Tetragonal Cs2InF5 from first principles

The starting structure is a calculated one, made by putting other elements into a structure from the Materials Project or the Crystallography Open Database and relaxing it with the learned potential PET-OMat.

How was it computed?
HSE06: hybrid DFT (VASP), gave the structure
r2SCAN: meta-GGA DFT (VASP), relaxed for itself
SevenNet-0: machine-learned potential, relaxed for itself
MS2: meta-GGA DFT (GPAW), at the HSE06 geometry

Computing times, on virtual CPUs of a shared Intel Xeon server
Method | k-points | One run
HSE06 (VASP) | 3×3×4 | not given
r2SCAN (VASP) | 4×4×6 | not given
MS2 (GPAW) | 4×4×6 | 4.2 min on 4 CPUs
RS-DDH (VASP) | 2×2×3 | not given
HSE06+BSE (VASP) | 3×3×5 | not given
SevenNet-0 | n/a | under 1 s on 1 CPU
One run is the wall time to compute the 8-atom cell from scratch, at fixed geometry with those k-points, plus any analysis of its bands, orbitals and charges, which differs between methods. One run of RS-DDH (VASP) leaves out the run for its permittivity. Semilocal runs correct the energies, forces and stresses of HSE06 (VASP) for a coarse k-mesh, and a single run's time leaves them out. The time of a method with +BSE in its name includes its semilocal bands and screening, but not the run whose gap it borrows.

The HSE06 k-mesh is coarse, which can put its gap about 0.05 eV off.

Where are the atoms?
The crystal is tetragonal (P4/mmm). Its primitive cell in fractional coordinates:
a, b, c = 6.76, 6.76, 4.263 Å; α, β, γ = 90°, 90°, 90°
F 0 0 0.5
F 0.2154 0.2154 0
F 0.7846 0.7846 0
F 0.7846 0.2154 0
F 0.2154 0.7846 0
In 0 0 0
Cs 0 0.5 0.5
Cs 0.5 0 0.5

In has 6 F at 2.06 to 2.13 Å.

What does the calculation predict?
Property | Method and value
Band gap (eV) | HSE06 gives 7.03, r2SCAN gives 5.87, MS2 gives 5.48
Formation energy (eV/atom) | HSE06 gives −2.822, r2SCAN gives −2.974, SevenNet-0 gives −2.693
Volume per atom (Å³) | HSE06 gives 24.35, r2SCAN gives 23.50, SevenNet-0 gives 25.08
Bulk modulus (GPa) | SevenNet-0 gives 17
Harmonic-mean electron mass (m_e) | r2SCAN gives 0.610
Shear modulus (GPa) | SevenNet-0 gives 9

In HSE06 the gap is nearly direct; the valence edge is mainly F p. The hybrid RS-DDH in the program VASP disagrees on the band gap, giving 9.83 eV. Excitons were added by the Bethe-Salpeter equation (HSE06+BSE, in VASP), on PBEsol bands moved rigidly to the gap of HSE06. In tests, such excitons' binding energies lay up to 35% above those of published calculations. The ions are held still. In a polar crystal their screening weakens the real binding, at times severalfold if it is well under 1 eV. The equation's k-mesh and limited bands can put its refractive index 5% off, or 10% near the absorption edge. HSE06's gap is often 1 to 3 eV too narrow in a wide-gap crystal, and about 1 eV in a thin film, which puts the excitons too low by as much, and an index up to 15% too high. In HSE06+BSE, the lowest direct exciton's binding energy is 2.25 eV, the lowest bright exciton's energy is 5.20 eV and the mean refractive index at 589 nm is 1.54. The binding energy counts from the smallest direct gap, and that exciton is dark or weak.

What is known of its stability?
At 0 K, PBEsol in the program Quantum ESPRESSO finds no imaginary vibration at the zone centre, though SevenNet-0 finds a vibration that is very soft or unstable.